Relaxed structures: Fe4CoGa

In Fe4CoGa, a fraction x of the Ga atoms was replaced by Sn. Every composition used one cell of 12 atoms with 2 of these sites, and the atoms and the lattice relaxed.

Fe4CoGa (P4/mmm), spin-polarized, relaxed in HSE06:
{"group": "P4/mmm", "cell": {"a": 2.98, "c": 8.583}, "sites": [["Co", "1a", 0, 0, 0], ["Fe", "2g", 0, 0, 0.3265], ["Fe", "2h", 0.5, 0.5, 0.1608], ["Ga", "1d", 0.5, 0.5, 0.5]]}

Fe8Co2GaSn (I4/mmm), spin-polarized, relaxed in PBEsol:
{"group": "I4/mmm", "cell": {"a": 4.053, "c": 17.13}, "sites": [["Co", "4d", 0, 0.5, 0.25], ["Fe", "4e", 0, 0, 0.169], ["Fe", "4e", 0, 0, 0.3297], ["Fe", "8g", 0, 0.5, 0.0934], ["Ga", "2a", 0, 0, 0], ["Sn", "2b", 0, 0, 0.5]]}

Fe8Co2GaSn (I4/mmm), spin-polarized, relaxed in HSE06 (doubtful: it relaxed to a cell whose proportions differ from the given one's by over 8%):
{"group": "I4/mmm", "cell": {"a": 4.215, "c": 18.129}, "sites": [["Co", "4d", 0, 0.5, 0.25], ["Fe", "4e", 0, 0, 0.1739], ["Fe", "4e", 0, 0, 0.3269], ["Fe", "8g", 0, 0.5, 0.0966], ["Ga", "2a", 0, 0, 0], ["Sn", "2b", 0, 0, 0.5]]}

Fe4CoSn (P4/mmm), spin-polarized, relaxed in r2SCAN:
{"group": "P4/mmm", "cell": {"a": 3.053, "c": 8.489}, "sites": [["Co", "1a", 0, 0, 0], ["Fe", "2g", 0, 0, 0.3047], ["Fe", "2h", 0.5, 0.5, 0.1567], ["Sn", "1d", 0.5, 0.5, 0.5]]}

Fe4CoSn (P4/mmm), spin-polarized, relaxed in PBEsol:
{"group": "P4/mmm", "cell": {"a": 2.922, "c": 8.599}, "sites": [["Co", "1a", 0, 0, 0], ["Fe", "2g", 0, 0, 0.3077], ["Fe", "2h", 0.5, 0.5, 0.1576], ["Sn", "1d", 0.5, 0.5, 0.5]]}
